W4B3C3 (Amm2)

W4B3C3 was built from Cr2B3 (Cmcm) by replacing Cr by W, then making a 1 + 1 superlattice of B and C (001) planes.

Method
The geometry is from r2SCAN (our DFT code, 500 eV cutoff) under symmetry constraints. Values from the hybrid HSE06 (our DFT code) and the machine-learned potential PET-OMat-S follow a separate relaxation.

Computing times, on virtual CPUs of a shared AMD EPYC server
Method | k-points | One run
r2SCAN (our DFT code) | 11×10×10 | 2.6 min on 1 CPU
r2SCAN (VASP) | 11×10×10 | not given
v2-sregTM (VASP) | 11×10×10 | not given
r2SCAN+SOC (our DFT code) | 11×10×10 | 2.4 min on 4 CPUs
HSE06 (our DFT code) | 10×10×10 | 84 s on 16 CPUs
PET-OMat-S | n/a | under 1 s on 1 CPU
One run is the wall time to compute the 10-atom cell from scratch, at fixed geometry with those k-points, plus any analysis of its bands, orbitals and charges, which differs between methods.

An atom moved by 1.4 Å as the cell relaxed, so its bonds may not be those that it was built with. The cell's proportions changed by 46% as it relaxed. A machine-learned potential finds that this structure, once disturbed, distorts and gains at least 39 meV per atom. The formation energy's elemental references include diamond-cubic C. HSE06 tends to make a metal's bands too wide and its moments too large, so a GGA is often nearer to measurement. The density of states is a broadened average over interpolated bands, and can be 20% or more from the value at the Fermi level itself.

Structure
The crystal is orthorhombic (Amm2). Its primitive cell in POSCAR format:
W4B3C3
1.0
0 0 -2.8991
0.4997 -2.9523 0
-13.0976 -0.6983 0
C B W
3 3 4
Direct
0.75 0.3924 0.7847
0.75 0.5313 0.0627
0.75 0.6686 0.3371
0.25 0.6298 0.2595
0.25 0.5319 0.0638
0.25 0.304 0.6081
0.75 0.0939 0.1879
0.25 0.8737 0.7474
0.75 0.7764 0.5527
0.25 0.198 0.3961

Properties
Method | Formation energy (eV/atom) | Volume per atom (Å³) | Density of states within 0.4 eV of E_F (states/eV per atom)
r2SCAN | 0.323 | 11.31 | 0.35
HSE06 | 0.363 | 11.84 | 0.28
PET-OMat-S | 0.300 | 11.50 | n/a

It has no band gap in r2SCAN, and the states at the Fermi level are mainly W d. It has none in HSE06 either.

Stability
At 0 K, PET-OMat-S finds it unstable, with imaginary vibration at the zone centre (down to 59i cm⁻¹). In r2SCAN it is unstable against its elements.